Relaxed structures: CrPt6Ga

In CrPt6Ga, one Ga atom in 4 was replaced by Al, Cd or Pb. All runs used one cell of 32 atoms, in which the atoms and the lattice relaxed.

Al substituting for Ga in CrPt6Ga (P4/mmm), 1 in 4, spin-polarized, relaxed in r2SCAN:
{"group": "I4/mmm", "cell": {"a": 7.813, "c": 15.58}, "sites": [["Al", "2a", 0, 0, 0], ["Cr", "4d", 0, 0.5, 0.25], ["Cr", "4e", 0, 0, 0.2504], ["Ga", "2b", 0, 0, 0.5], ["Ga", "4c", 0, 0.5, 0], ["Pt", "8f", 0.25, 0.25, 0.25], ["Pt", "8h", 0.2477, 0.2477, 0], ["Pt", "16n", 0, 0.249, 0.1252], ["Pt", "16n", 0, 0.2502, 0.3752]]}

Al substituting for Ga in CrPt6Ga (P4/mmm), 1 in 4, spin-polarized, relaxed in PBEsol:
{"group": "I4/mmm", "cell": {"a": 7.747, "c": 15.509}, "sites": [["Al", "2a", 0, 0, 0], ["Cr", "4d", 0, 0.5, 0.25], ["Cr", "4e", 0, 0, 0.2502], ["Ga", "2b", 0, 0, 0.5], ["Ga", "4c", 0, 0.5, 0], ["Pt", "8f", 0.25, 0.25, 0.25], ["Pt", "8h", 0.2481, 0.2481, 0], ["Pt", "16n", 0, 0.2491, 0.127], ["Pt", "16n", 0, 0.2502, 0.3732]]}

Cd substituting for Ga in CrPt6Ga (P4/mmm), 1 in 4, spin-polarized, relaxed in r2SCAN:
{"group": "I4/mmm", "cell": {"a": 7.832, "c": 15.663}, "sites": [["Cd", "2a", 0, 0, 0], ["Cr", "4d", 0, 0.5, 0.25], ["Cr", "4e", 0, 0, 0.2477], ["Ga", "2b", 0, 0, 0.5], ["Ga", "4c", 0, 0.5, 0], ["Pt", "8f", 0.25, 0.25, 0.25], ["Pt", "8h", 0.2442, 0.2442, 0.5], ["Pt", "16n", 0, 0.2488, 0.3729], ["Pt", "16n", 0, 0.2545, 0.1268]]}

Cd substituting for Ga in CrPt6Ga (P4/mmm), 1 in 4, spin-polarized, relaxed in PBEsol:
{"group": "I4/mmm", "cell": {"a": 7.765, "c": 15.58}, "sites": [["Cd", "2a", 0, 0, 0], ["Cr", "4d", 0, 0.5, 0.25], ["Cr", "4e", 0, 0, 0.2482], ["Ga", "2b", 0, 0, 0.5], ["Ga", "4c", 0, 0.5, 0], ["Pt", "8f", 0.25, 0.25, 0.25], ["Pt", "8h", 0.2439, 0.2439, 0.5], ["Pt", "16n", 0, 0.2492, 0.3712], ["Pt", "16n", 0, 0.2536, 0.1283]]}

Pb substituting for Ga in CrPt6Ga (P4/mmm), 1 in 4, spin-polarized, relaxed in r2SCAN:
{"group": "I4/mmm", "cell": {"a": 7.856, "c": 15.732}, "sites": [["Cr", "4d", 0, 0.5, 0.25], ["Cr", "4e", 0, 0, 0.248], ["Ga", "2b", 0, 0, 0.5], ["Ga", "4c", 0, 0.5, 0], ["Pb", "2a", 0, 0, 0], ["Pt", "8f", 0.25, 0.25, 0.25], ["Pt", "8h", 0.2401, 0.2401, 0.5], ["Pt", "16n", 0, 0.2481, 0.3721], ["Pt", "16n", 0, 0.2568, 0.1271]]}

Pb substituting for Ga in CrPt6Ga (P4/mmm), 1 in 4, spin-polarized, relaxed in PBEsol:
{"group": "I4/mmm", "cell": {"a": 7.789, "c": 15.657}, "sites": [["Cr", "4d", 0, 0.5, 0.25], ["Cr", "4e", 0, 0, 0.2489], ["Ga", "2b", 0, 0, 0.5], ["Ga", "4c", 0, 0.5, 0], ["Pb", "2a", 0, 0, 0], ["Pt", "8f", 0.25, 0.25, 0.25], ["Pt", "8h", 0.2402, 0.2402, 0.5], ["Pt", "16n", 0, 0.2486, 0.3706], ["Pt", "16n", 0, 0.2557, 0.1288]]}
